Orthorhombic Mo2CoP from first principles

Mo2CoP was derived from Ta2CoP (Amm2) by replacing Ta by Mo.

How was it computed?
Our DFT code relaxed the cell in PBEsol, with our DFT code's soft PAW datasets, plane waves to 420 eV, Gaussian smearing of 0.1 eV. A copy was also relaxed with the machine-learned potential SevenNet-0.

Computing times, on virtual CPUs of a shared AMD EPYC server
Method | k-points | One run
PBEsol (our DFT code) | 12×13×13 | 73 s on 1 CPU
r2SCAN (our DFT code) | 12×13×13 | 2 min on 1 CPU
SCAN+rVV10 (VASP) | 12×13×13 | not given
HSE06 (our DFT code) | 10×11×11 | 51 s on 6 CPUs
HISS (our DFT code) | 10×11×11 | 67 s on 6 CPUs
SevenNet-0 | n/a | under 1 s on 1 CPU
PBEsol+DMFT (w2dynamics) | 12×12×12 | not given
One run is the wall time to compute the 4-atom cell from scratch, at fixed geometry with those k-points, plus any analysis of its bands, orbitals and charges, which differs between methods. DMFT's k-points and times are for primitive cells, which can have fewer atoms, and one run covers its bands and all the iterations of its loop.

The properties listed below are for a state with no moment on Co. The formation energy's elemental references include orthorhombic P. The plasma energy is the unscreened one, from the bands' slopes on the Fermi surface, which was sampled on a fine grid of its own, and not on the k-mesh. It is not the plasmon's energy, which is shifted by transitions between bands. Among metals that have been measured, Drude fits to optical data mostly come within 10% of such values for simple and noble metals. They are up to about 40% lower for transition metals and their compounds, and lower still for strongly correlated ones. The mean over directions is a root mean square. The resistivity is only the part that phonons cause in a perfect, ordered crystal, by the Boltzmann equation with harmonic phonons and no thermal expansion. In tests, half of 74 compounds measured 1.1 to 2 times r2SCAN's value, or 1.2 to 2.1 times PBEsol's, in part from their defects. A quarter measured more, carbides often several times as much, and a few about a third less than was computed. The mean over directions is the inverse of the mean conductivity, and is near a polycrystal's value.

Where are the atoms?
The crystal is orthorhombic, Amm2 (No. 38), with a = 3.324 Å, b = 3.508 Å, c = 8.947 Å. Its sites are P 2b (1/2, 0, 0.418); Co 2a (0, 0, 0.272); Mo 2a (0, 0, 0.997), 2b (1/2, 0, 0.691).

What does the calculation predict?
Method | Formation energy (eV/atom) | Volume per atom (Å³) | Resistivity from phonons at 300 K (mean over directions), in μΩ cm | Drude plasma energy (mean over directions), in eV
PBEsol | −0.353 | 13.04 | 52.3 | 2.20
SevenNet-0 | −0.369 | 13.44 | n/a | n/a

It has no band gap in PBEsol, and the states at the Fermi level are mainly Mo d and Co d. It has none in HSE06 or HISS either. Dynamical mean-field theory (PBEsol+DMFT in w2dynamics; U = 7.3 eV and J = 0.88 eV on Co d; U = 3.2 eV and J = 0.53 eV on Mo d; a static U of 2 eV on P p) describes the paramagnet at 600 K. Such results depend on U and J, and some true Mott insulators stay metals. The paramagnet is a Fermi liquid. It has a mass enhancement of 1.2 and no large unscreened d moment.

What is known of its stability?
At 0 K, PBEsol finds no imaginary vibration in a supercell of 256 atoms, though SevenNet-0 finds almost no stiffness against one strain.